Relaxed structures: W4S7Se

Biaxial strain was applied to W4S7Se in the (0001) plane. Positive strain is tensile. The atoms and the rest of the lattice relaxed, so that the only stress is the imposed one.

W4S7Se (P3m1), -1% biaxial strain in the (0001) plane, relaxed in PBE+D3(BJ) (VASP):
{"group": "P3m1", "cell": {"a": 3.137, "c": 24.509}, "sites": [["S", "1a", 0, 0, 0.3066], ["S", "1a", 0, 0, 0.8111], ["S", "1a", 0, 0, 0.9401], ["S", "1c", "2/3", "1/3", 0.059], ["S", "1c", "2/3", "1/3", 0.188], ["S", "1c", "2/3", "1/3", 0.5632], ["S", "1c", "2/3", "1/3", 0.6923], ["Se", "1a", 0, 0, 0.4422], ["W", "1a", 0, 0, 0.1235], ["W", "1a", 0, 0, 0.6278], ["W", "1c", "2/3", "1/3", 0.3707], ["W", "1c", "2/3", "1/3", 0.8756]]}

W4S7Se (P3m1), -0.5% biaxial strain in the (0001) plane, relaxed in PBE+D3(BJ) (VASP):
{"group": "P3m1", "cell": {"a": 3.153, "c": 24.466}, "sites": [["S", "1a", 0, 0, 0.3068], ["S", "1a", 0, 0, 0.8112], ["S", "1a", 0, 0, 0.94], ["S", "1c", "2/3", "1/3", 0.0591], ["S", "1c", "2/3", "1/3", 0.1879], ["S", "1c", "2/3", "1/3", 0.5634], ["S", "1c", "2/3", "1/3", 0.6921], ["Se", "1a", 0, 0, 0.442], ["W", "1a", 0, 0, 0.1235], ["W", "1a", 0, 0, 0.6277], ["W", "1c", "2/3", "1/3", 0.3707], ["W", "1c", "2/3", "1/3", 0.8756]]}

W4S7Se (P3m1), +0.5% biaxial strain in the (0001) plane, relaxed in PBE+D3(BJ) (VASP):
{"group": "P3m1", "cell": {"a": 3.185, "c": 24.386}, "sites": [["S", "1a", 0, 0, 0.307], ["S", "1a", 0, 0, 0.8115], ["S", "1a", 0, 0, 0.9397], ["S", "1c", "2/3", "1/3", 0.0594], ["S", "1c", "2/3", "1/3", 0.1877], ["S", "1c", "2/3", "1/3", 0.5636], ["S", "1c", "2/3", "1/3", 0.6918], ["Se", "1a", 0, 0, 0.4417], ["W", "1a", 0, 0, 0.1235], ["W", "1a", 0, 0, 0.6277], ["W", "1c", "2/3", "1/3", 0.3707], ["W", "1c", "2/3", "1/3", 0.8756]]}

W4S7Se (P3m1), +1% biaxial strain in the (0001) plane, relaxed in PBE+D3(BJ) (VASP):
{"group": "P3m1", "cell": {"a": 3.201, "c": 24.346}, "sites": [["S", "1a", 0, 0, 0.3072], ["S", "1a", 0, 0, 0.8116], ["S", "1a", 0, 0, 0.9396], ["S", "1c", "2/3", "1/3", 0.0595], ["S", "1c", "2/3", "1/3", 0.1875], ["S", "1c", "2/3", "1/3", 0.5637], ["S", "1c", "2/3", "1/3", 0.6917], ["Se", "1a", 0, 0, 0.4416], ["W", "1a", 0, 0, 0.1235], ["W", "1a", 0, 0, 0.6277], ["W", "1c", "2/3", "1/3", 0.3707], ["W", "1c", "2/3", "1/3", 0.8756]]}

W4S7Se (P3m1), +1% biaxial strain in the (0001) plane, other dimensions held, relaxed in PBE+D3(BJ) (VASP):
{"group": "P3m1", "cell": {"a": 3.201, "c": 24.431}, "sites": [["S", "1a", 0, 0, 0.3074], ["S", "1a", 0, 0, 0.8118], ["S", "1a", 0, 0, 0.9394], ["S", "1c", "2/3", "1/3", 0.0597], ["S", "1c", "2/3", "1/3", 0.1874], ["S", "1c", "2/3", "1/3", 0.5639], ["S", "1c", "2/3", "1/3", 0.6915], ["Se", "1a", 0, 0, 0.4414], ["W", "1a", 0, 0, 0.1235], ["W", "1a", 0, 0, 0.6277], ["W", "1c", "2/3", "1/3", 0.3707], ["W", "1c", "2/3", "1/3", 0.8756]]}
